Crystal record: Ru3Ni (P4/mmm)

This crystal was derived from Fe3Ni (Cmmm) by replacing Fe by Ru.

Structure relaxed by PBEsol in the program VASP. Also run on that structure: the hybrid HSE06 (our DFT code). Relaxed separately: the machine-learned potential PET-OMat-S and LDA (our DFT code).

Computing times, on virtual CPUs of a shared Intel Xeon server
Method | k-points | One run
PBEsol (VASP) | 17×17×5 | not given
LDA (our DFT code) | 17×17×5 | 50 s on 1 CPU
rMS-RPBEl (VASP) | 17×17×5 | not given
r2SCAN (our DFT code) | 17×17×5 | 4.5 min on 1 CPU
HSE06 (our DFT code) | 14×14×4 | 1.8 min on 4 CPUs
PET-OMat-S | n/a | under 1 s on 1 CPU
PBEsol+DMFT (w2dynamics) | 20×20×8 | not given
One run is the wall time to compute the 4-atom cell from scratch, at fixed geometry with those k-points, plus any analysis of its bands, orbitals and charges, which differs between methods. DMFT's k-points and times are for primitive cells, which can have fewer atoms, and one run covers its bands and all the iterations of its loop.

The cell's proportions changed by 39% as it relaxed. The properties listed below are for a state with no moment on Ni. The Fermi velocity is from interpolated bands, which at times puts it 10 to 20% too low. HSE06 tends to make a metal's bands too wide and its moments too large, so a GGA is often nearer to measurement. The density of states is a broadened average over interpolated bands, and can be 20% or more from the value at the Fermi level itself.

Tetragonal, P4/mmm (No. 123), with a = 2.632 Å, c = 7.325 Å
Ru 1a (0, 0, 0), 2h (1/2, 1/2, 0.258)
Ni 1b (0, 0, 1/2)

Property | PBEsol | HSE06 | PET-OMat-S | LDA
Formation energy (eV/atom) | 0.154 | n/a | 0.149 | 0.156
Volume per atom (Å³) | 12.69 | n/a | 13.12 | 12.43
Bulk modulus (GPa) | n/a | n/a | 261 | 329
Density of states at E_F (states/eV per atom) | 1.34 | 0.89 | n/a | 1.30
Shear modulus (GPa) | n/a | n/a | 141 | 173
Debye temperature from elasticity (K) | n/a | n/a | 493 | 542
Highest phonon at Γ (cm⁻¹) | 246 | n/a | 233 | 253
Mean Fermi velocity (10⁵ m/s) | 3.8 | 5.7 | n/a | 3.9

It has no band gap in PBEsol, and the states at the Fermi level are mainly Ru d and Ni d. It has none in HSE06 either. Dynamical mean-field theory (PBEsol+DMFT in w2dynamics; U = 8.5 eV and J = 0.93 eV on Ni d; U = 4.7 eV and J = 0.62 eV on Ru d) describes the paramagnet at 600 K. Such results depend on U and J. The paramagnet is a Fermi liquid. It has a mass enhancement of 1.3 and no large unscreened d moment.

At 0 K, PBEsol finds no imaginary vibration at the zone centre. In PBEsol it is unstable against its elements.